Computed properties of BaScCuTe3 (Cmcm)

This crystal was derived from BaScCuS3 (Cmcm) by replacing S by Te.

The geometry is from r2SCAN (our DFT code, 500 eV cutoff) under symmetry constraints. Single-point runs followed with the hybrid HSE06 (our DFT code).

Computing times, on virtual CPUs of a shared AMD EPYC server
Method | k-points | One run
r2SCAN (our DFT code) | 7×7×3 | 2.7 min on 1 CPU
TASK (GPAW) | 7×7×3 | not given
r2SCAN+SOC (our DFT code) | 7×7×3 | 2.3 min on 6 CPUs
B3PW91 (VASP) | 4×4×2 | not given
HSE06 (our DFT code) | 4×4×2 | 2.4 min on 2 CPUs
One run is the wall time to compute the 12-atom cell from scratch, at fixed geometry with those k-points, plus any analysis of its bands, orbitals and charges, which differs between methods.

Spin-orbit coupling is left out of the properties listed below, though the crystal holds Te. For the thermal conductivity, force constants were fitted to randomly displaced supercells, with k-meshes of their own, for the phonons' Boltzmann equation with three-phonon, four-phonon and isotope scattering. The crystal is perfect, ordered and at its 0 K volume, and conduction and scattering by electrons are left out. With r2SCAN or PBEsol, half of about 90 measured crystals came within a fifth and nine in ten within a factor of 2, not counting the softest and most anharmonic, for which no value is given. Heat that tunnels between modes is added, by Wigner's formula. A learned potential lacks long-range dipole forces, and is typically 10 to 25% from DFT.

{"space_group": "Cmcm (No. 63)", "abc_angstrom": [4.342, 14.8, 11.051], "angles": [90, 90, 90], "sites": [["Te", "4c", 0, 0.0671, 0.25], ["Te", "8f", 0, 0.3686, 0.0533], ["Sc", "4a", 0, 0, 0], ["Cu", "4c", 0, 0.4664, 0.25], ["Ba", "4c", 0, 0.2485, 0.75]]}

Band gap (eV): r2SCAN gives 0.48, HSE06 gives 0.91
Formation energy (eV/atom): r2SCAN gives −1.370
Volume per atom (Å³): r2SCAN gives 29.59
Mean lattice thermal conductivity at 300 K (W/(m K)): r2SCAN gives 1.68

In r2SCAN the gap is indirect; the valence edge is mainly Te p and Cu d; the conduction edge is mainly Sc d and Ba d. The hybrid B3PW91 in the program VASP disagrees on the band gap, giving 1.32 eV. PBEsol in our DFT code disagrees on the band gap, giving 0.07 eV.

At 0 K, r2SCAN finds no imaginary vibration at the zone centre.